Crystal record: In4BiSb3O8 (R-3m)

In4BiSb3O8 was derived from InBiO2 (R-3m) by replacing 75% of the Bi by Sb in an ordered pattern.

The geometry is from r2SCAN (our DFT code, 500 eV cutoff) under symmetry constraints. Values from PBEsol (our DFT code) and the machine-learned potential SevenNet-0 follow a separate relaxation.

Computing times, on virtual CPUs of a shared AMD EPYC server
Method | k-points | One run
r2SCAN (our DFT code) | 5×5×5 | 65 s on 1 CPU
r2SCAN (VASP) | 5×5×5 | not given
PBEsol (our DFT code) | 5×5×5 | 40 s on 1 CPU
TM (VASP) | 5×5×5 | not given
HSE06 (our DFT code) | 5×5×5 | 62 s on 8 CPUs
HSEsol (our DFT code) | 5×5×5 | 61 s on 8 CPUs
SevenNet-0 | n/a | under 1 s on 1 CPU
One run is the wall time to compute the 16-atom cell from scratch, at fixed geometry with those k-points, plus any analysis of its bands, orbitals and charges, which differs between methods.

The density of states is a broadened average over interpolated bands, and can be 20% or more from the value at the Fermi level itself.

Property | Method and value
Formation energy (eV/atom) | r2SCAN gives −1.331, PBEsol gives −1.237, SevenNet-0 gives −1.181
Volume per atom (Å³) | r2SCAN gives 16.15, PBEsol gives 16.04, SevenNet-0 gives 16.79
Bulk modulus (GPa) | PBEsol gives 127, SevenNet-0 gives 104
Density of states within 0.4 eV of E_F (states/eV per atom) | r2SCAN gives 0.15, PBEsol gives 0.18

It has no band gap in r2SCAN. It has none in HSE06 or HSEsol either. With 7×7×7 k-points in place of 5×5×5, r2SCAN gives a density of states within 0.4 eV of E_F of 0.12 states/eV per atom.

At 0 K, PBEsol finds it unstable, with imaginary vibration at the zone centre (down to 30i cm⁻¹).

The crystal is trigonal (R-3m). Its primitive cell in extended XYZ format, in Å:
16
Lattice="6.6346 0 0 3.3173 -5.7458 0 -3.3173 1.9153 -6.7792" pbc="T T T"
O 6.64 -3.834 -4.492
O 4.976 -0.952 -4.492
O 3.312 -3.834 -4.492
O 1.659 -0.958 -4.431
O -0.005 0.003 -2.288
O 1.659 -2.879 -2.288
O 3.323 0.003 -2.288
O 4.976 -2.873 -2.348
In 0 -1.915 -3.39
In -1.659 0.958 -3.39
In 3.317 -1.915 -3.39
In 1.659 0.958 -3.39
Sb 0 0 0
Sb 1.659 -2.873 0
Sb 3.317 0 0
Bi 4.976 -2.873 0